Relaxed structures: MgTiCdGa

Biaxial strain was applied to MgTiCdGa in the (010) plane. Positive strain is tensile. Indices refer to the conventional cell of the ordered crystal (Pmmm). On the tetragonal axes of the simpler crystal in which Mg and Ti aren't told apart, (010) is of the type {100}. The atoms and the rest of the lattice relaxed, so that the only stress is the imposed one.

MgTiCdGa (Pmmm), relaxed in r2SCAN (VASP):
{"group": "Pmmm", "cell": {"a": 3.98, "b": 4.091, "c": 4.353}, "sites": [["Cd", "1f", 0.5, 0.5, 0], ["Ga", "1d", 0.5, 0, 0.5], ["Mg", "1a", 0, 0, 0], ["Ti", "1g", 0, 0.5, 0.5]]}

MgTiCdGa (Pmmm), relaxed in vdW-DF2 (VASP):
{"group": "Pmmm", "cell": {"a": 4.045, "b": 4.228, "c": 4.527}, "sites": [["Cd", "1f", 0.5, 0.5, 0], ["Ga", "1d", 0.5, 0, 0.5], ["Mg", "1a", 0, 0, 0], ["Ti", "1g", 0, 0.5, 0.5]]}

MgTiCdGa (Pmmm), relaxed in LDA (SIESTA):
{"group": "Pmmm", "cell": {"a": 3.903, "b": 4.043, "c": 4.283}, "sites": [["Cd", "1f", 0.5, 0.5, 0], ["Ga", "1d", 0.5, 0, 0.5], ["Mg", "1a", 0, 0, 0], ["Ti", "1g", 0, 0.5, 0.5]]}

MgTiCdGa (Pmmm), -0.5% biaxial strain in the (010) plane, relaxed in r2SCAN (VASP):
{"group": "Pmmm", "cell": {"a": 3.96, "b": 4.106, "c": 4.331}, "sites": [["Cd", "1f", 0.5, 0.5, 0], ["Ga", "1d", 0.5, 0, 0.5], ["Mg", "1a", 0, 0, 0], ["Ti", "1g", 0, 0.5, 0.5]]}

MgTiCdGa (Pmmm), -0.5% biaxial strain in the (010) plane, relaxed in PBEsol (VASP):
{"group": "Pmmm", "cell": {"a": 3.924, "b": 4.089, "c": 4.306}, "sites": [["Cd", "1f", 0.5, 0.5, 0], ["Ga", "1d", 0.5, 0, 0.5], ["Mg", "1a", 0, 0, 0], ["Ti", "1g", 0, 0.5, 0.5]]}

MgTiCdGa (Pmmm), -0.5% biaxial strain in the (010) plane, relaxed in vdW-DF2 (VASP):
{"group": "Pmmm", "cell": {"a": 4.025, "b": 4.244, "c": 4.504}, "sites": [["Cd", "1f", 0.5, 0.5, 0], ["Ga", "1d", 0.5, 0, 0.5], ["Mg", "1a", 0, 0, 0], ["Ti", "1g", 0, 0.5, 0.5]]}

MgTiCdGa (Pmmm), -0.5% biaxial strain in the (010) plane, relaxed in LDA (SIESTA):
{"group": "Pmmm", "cell": {"a": 3.883, "b": 4.06, "c": 4.262}, "sites": [["Cd", "1f", 0.5, 0.5, 0], ["Ga", "1d", 0.5, 0, 0.5], ["Mg", "1a", 0, 0, 0], ["Ti", "1g", 0, 0.5, 0.5]]}

MgTiCdGa (Pmmm), -1% biaxial strain in the (010) plane, relaxed in r2SCAN (VASP):
{"group": "Pmmm", "cell": {"a": 3.94, "b": 4.122, "c": 4.309}, "sites": [["Cd", "1f", 0.5, 0.5, 0], ["Ga", "1d", 0.5, 0, 0.5], ["Mg", "1a", 0, 0, 0], ["Ti", "1g", 0, 0.5, 0.5]]}

MgTiCdGa (Pmmm), -1% biaxial strain in the (010) plane, relaxed in PBEsol (VASP):
{"group": "Pmmm", "cell": {"a": 3.905, "b": 4.105, "c": 4.285}, "sites": [["Cd", "1f", 0.5, 0.5, 0], ["Ga", "1d", 0.5, 0, 0.5], ["Mg", "1a", 0, 0, 0], ["Ti", "1g", 0, 0.5, 0.5]]}

MgTiCdGa (Pmmm), -1% biaxial strain in the (010) plane, relaxed in vdW-DF2 (VASP):
{"group": "Pmmm", "cell": {"a": 4.005, "b": 4.26, "c": 4.481}, "sites": [["Cd", "1f", 0.5, 0.5, 0], ["Ga", "1d", 0.5, 0, 0.5], ["Mg", "1a", 0, 0, 0], ["Ti", "1g", 0, 0.5, 0.5]]}

MgTiCdGa (Pmmm), -1% biaxial strain in the (010) plane, relaxed in LDA (SIESTA):
{"group": "Pmmm", "cell": {"a": 3.864, "b": 4.076, "c": 4.24}, "sites": [["Cd", "1f", 0.5, 0.5, 0], ["Ga", "1d", 0.5, 0, 0.5], ["Mg", "1a", 0, 0, 0], ["Ti", "1g", 0, 0.5, 0.5]]}

MgTiCdGa (Pmmm), -1.5% biaxial strain in the (010) plane, relaxed in r2SCAN (VASP):
{"group": "Pmmm", "cell": {"a": 3.92, "b": 4.138, "c": 4.288}, "sites": [["Cd", "1f", 0.5, 0.5, 0], ["Ga", "1d", 0.5, 0, 0.5], ["Mg", "1a", 0, 0, 0], ["Ti", "1g", 0, 0.5, 0.5]]}

MgTiCdGa (Pmmm), -1.5% biaxial strain in the (010) plane, relaxed in PBEsol (VASP):
{"group": "Pmmm", "cell": {"a": 3.885, "b": 4.121, "c": 4.263}, "sites": [["Cd", "1f", 0.5, 0.5, 0], ["Ga", "1d", 0.5, 0, 0.5], ["Mg", "1a", 0, 0, 0], ["Ti", "1g", 0, 0.5, 0.5]]}

MgTiCdGa (Pmmm), -1.5% biaxial strain in the (010) plane, relaxed in vdW-DF2 (VASP):
{"group": "Pmmm", "cell": {"a": 3.985, "b": 4.277, "c": 4.459}, "sites": [["Cd", "1f", 0.5, 0.5, 0], ["Ga", "1d", 0.5, 0, 0.5], ["Mg", "1a", 0, 0, 0], ["Ti", "1g", 0, 0.5, 0.5]]}

MgTiCdGa (Pmmm), -1.5% biaxial strain in the (010) plane, relaxed in LDA (SIESTA):
{"group": "Pmmm", "cell": {"a": 3.844, "b": 4.091, "c": 4.219}, "sites": [["Cd", "1f", 0.5, 0.5, 0], ["Ga", "1d", 0.5, 0, 0.5], ["Mg", "1a", 0, 0, 0], ["Ti", "1g", 0, 0.5, 0.5]]}

MgTiCdGa (Pmmm), -1.5% biaxial strain in the (010) plane, other dimensions held, relaxed in r2SCAN (VASP):
{"group": "Pmmm", "cell": {"a": 3.92, "b": 4.091, "c": 4.288}, "sites": [["Cd", "1f", 0.5, 0.5, 0], ["Ga", "1d", 0.5, 0, 0.5], ["Mg", "1a", 0, 0, 0], ["Ti", "1g", 0, 0.5, 0.5]]}

MgTiCdGa (Pmmm), -1.5% biaxial strain in the (010) plane, other dimensions held, relaxed in PBEsol (VASP):
{"group": "Pmmm", "cell": {"a": 3.885, "b": 4.073, "c": 4.263}, "sites": [["Cd", "1f", 0.5, 0.5, 0], ["Ga", "1d", 0.5, 0, 0.5], ["Mg", "1a", 0, 0, 0], ["Ti", "1g", 0, 0.5, 0.5]]}

MgTiCdGa (Pmmm), -1.5% biaxial strain in the (010) plane, other dimensions held, relaxed in vdW-DF2 (VASP):
{"group": "Pmmm", "cell": {"a": 3.985, "b": 4.228, "c": 4.459}, "sites": [["Cd", "1f", 0.5, 0.5, 0], ["Ga", "1d", 0.5, 0, 0.5], ["Mg", "1a", 0, 0, 0], ["Ti", "1g", 0, 0.5, 0.5]]}

MgTiCdGa (Pmmm), -1.5% biaxial strain in the (010) plane, other dimensions held, relaxed in LDA (SIESTA):
{"group": "Pmmm", "cell": {"a": 3.844, "b": 4.043, "c": 4.219}, "sites": [["Cd", "1f", 0.5, 0.5, 0], ["Ga", "1d", 0.5, 0, 0.5], ["Mg", "1a", 0, 0, 0], ["Ti", "1g", 0, 0.5, 0.5]]}
